Computed properties of Sr3PbO5 (P-43m)

This crystal was derived from Ba3GeO5 (P-43m) by replacing Ge by Pb, then replacing Ba by Sr.

HSE06: hybrid DFT (VASP), gave the structure
r2SCAN: meta-GGA DFT (VASP), relaxed for itself
MACE-MPA-0: machine-learned potential, relaxed for itself
rSCAN: meta-GGA DFT (VASP), at the HSE06 geometry

Computing times, on virtual CPUs of a shared Intel Xeon server
Method | k-points | One run
HSE06 (VASP) | 3×3×3 | 4.7 min on 6 CPUs
r2SCAN (VASP) | 4×4×4 | 2.4 min on 1 CPU
rSCAN (VASP) | 4×4×4 | 3 min on 1 CPU
MS1 (VASP) | 4×4×4 | 2.2 min on 1 CPU
B3LYP (VASP) | 3×3×3 | 2.9 min on 6 CPUs
MACE-MPA-0 | n/a | under 1 s on 1 CPU
One run is the wall time to compute the 9-atom cell from scratch, at fixed geometry with those k-points, plus any analysis of its bands, orbitals and charges, which differs between methods. Semilocal runs correct the energies, forces and stresses of HSE06 (VASP) for a coarse k-mesh, and a single run's time leaves them out.

Spin-orbit coupling is left out of the properties listed below, though the crystal holds Pb. The HSE06 k-mesh is coarse, which can put its gap about 0.05 eV off.

Cubic, P-43m (No. 215), with a = 5.516 Å
O 1b (1/2, 1/2, 1/2), 4e (0.213, 0.213, 0.213)
Pb 1a (0, 0, 0)
Sr 3c (0, 1/2, 1/2)

Sr has 6 O at 2.53 to 2.76 Å; Pb has 4 O at 2.04 Å.

Property | Method and value
Band gap (eV) | HSE06 gives 1.74, r2SCAN gives 0.82, rSCAN gives 0.90
Formation energy (eV/atom) | HSE06 gives −2.071, r2SCAN gives −2.266, MACE-MPA-0 gives −2.244
Volume per atom (Å³) | HSE06 gives 18.65, r2SCAN gives 18.74, MACE-MPA-0 gives 19.17
Bulk modulus (GPa) | MACE-MPA-0 gives 73
Harmonic-mean electron mass (m_e) | r2SCAN gives 0.383
Harmonic-mean hole mass (m_e) | r2SCAN gives 1.57

In HSE06 the gap is indirect.

At 0 K, MACE-MPA-0 finds a vibration that is very soft or unstable.